Relaxed structures: LaZn2In

The crystal structure of LaZn2In was changed from Cmcm to Pmma or Fm-3m. The composition was held, and the atoms and the lattice relaxed within each structure's symmetry.

LaZn2In (Cmcm), relaxed in PBEsol (VASP):
{"group": "Cmcm", "cell": {"a": 4.735, "b": 10.859, "c": 6.676}, "sites": [["In", "4c", 0, 0.199, 0.25], ["La", "4c", 0, 0.1014, 0.75], ["Zn", "8f", 0, 0.39, 0.5588]]}

LaZn2In (Pmma), relaxed in r2SCAN (VASP):
{"group": "Pmma", "cell": {"a": 5.373, "b": 4.28, "c": 7.748}, "sites": [["In", "2f", 0.25, 0.5, 0.3393], ["La", "2e", 0.25, 0, 0.6957], ["Zn", "2b", 0, 0.5, 0], ["Zn", "2e", 0.25, 0, 0.0944]]}

LaZn2In (Pmma), relaxed in PBEsol (VASP):
{"group": "Pmma", "cell": {"a": 5.276, "b": 4.264, "c": 7.653}, "sites": [["In", "2f", 0.25, 0.5, 0.3475], ["La", "2e", 0.25, 0, 0.6976], ["Zn", "2b", 0, 0.5, 0], ["Zn", "2e", 0.25, 0, 0.0966]]}

LaZn2In (Fm-3m), relaxed in PBEsol (VASP):
{"group": "Fm-3m", "cell": {"a": 6.976}, "sites": [["In", "4b", 0, 0, 0.5], ["La", "4a", 0, 0, 0], ["Zn", "8c", 0.25, 0.25, 0.25]]}
